Relaxed structures: Li3Ni3AgO8

Biaxial strain was applied to Li3Ni3AgO8 in the (0001) plane. Positive strain is tensile. Indices refer to the conventional cell of the ordered crystal (R-3m). The atoms and the rest of the lattice relaxed, so that the only stress is the imposed one.

Li3Ni3AgO8 (R-3m), +1% biaxial strain in the (0001) plane, spin-polarized, relaxed in PBEsol (VASP):
{"group": "R-3m", "cell": {"a": 5.899, "c": 14.068}, "sites": [["Ag", "3a", 0, 0, 0], ["Li", "9d", 0, 0.5, 0.5], ["Ni", "9e", 0, 0.5, 0], ["O", "6c", 0, 0, 0.2483], ["O", "18h", 0.0336, 0.5168, 0.2649]]}

Li3Ni3AgO8 (R-3m), +2% biaxial strain in the (0001) plane, spin-polarized, relaxed in PBEsol (VASP):
{"group": "R-3m", "cell": {"a": 5.958, "c": 13.956}, "sites": [["Ag", "3a", 0, 0, 0], ["Li", "9d", 0, 0.5, 0.5], ["Ni", "9e", 0, 0.5, 0], ["O", "6c", 0, 0, 0.2479], ["O", "18h", 0.0336, 0.5168, 0.2657]]}

Li3Ni3AgO8 (R-3m), +3% biaxial strain in the (0001) plane, spin-polarized, relaxed in PBEsol (VASP):
{"group": "R-3m", "cell": {"a": 6.016, "c": 13.841}, "sites": [["Ag", "3a", 0, 0, 0], ["Li", "9d", 0, 0.5, 0.5], ["Ni", "9e", 0, 0.5, 0], ["O", "6c", 0, 0, 0.2475], ["O", "18h", 0.0336, 0.5168, 0.2665]]}

Li3Ni3AgO8 (R-3m), +3% biaxial strain in the (0001) plane, other dimensions held, spin-polarized, relaxed in PBEsol (VASP):
{"group": "R-3m", "cell": {"a": 6.016, "c": 14.178}, "sites": [["Ag", "3a", 0, 0, 0], ["Li", "9d", 0, 0.5, 0.5], ["Ni", "9e", 0, 0.5, 0], ["O", "6c", 0, 0, 0.2478], ["O", "18h", 0.0341, 0.517, 0.268]]}
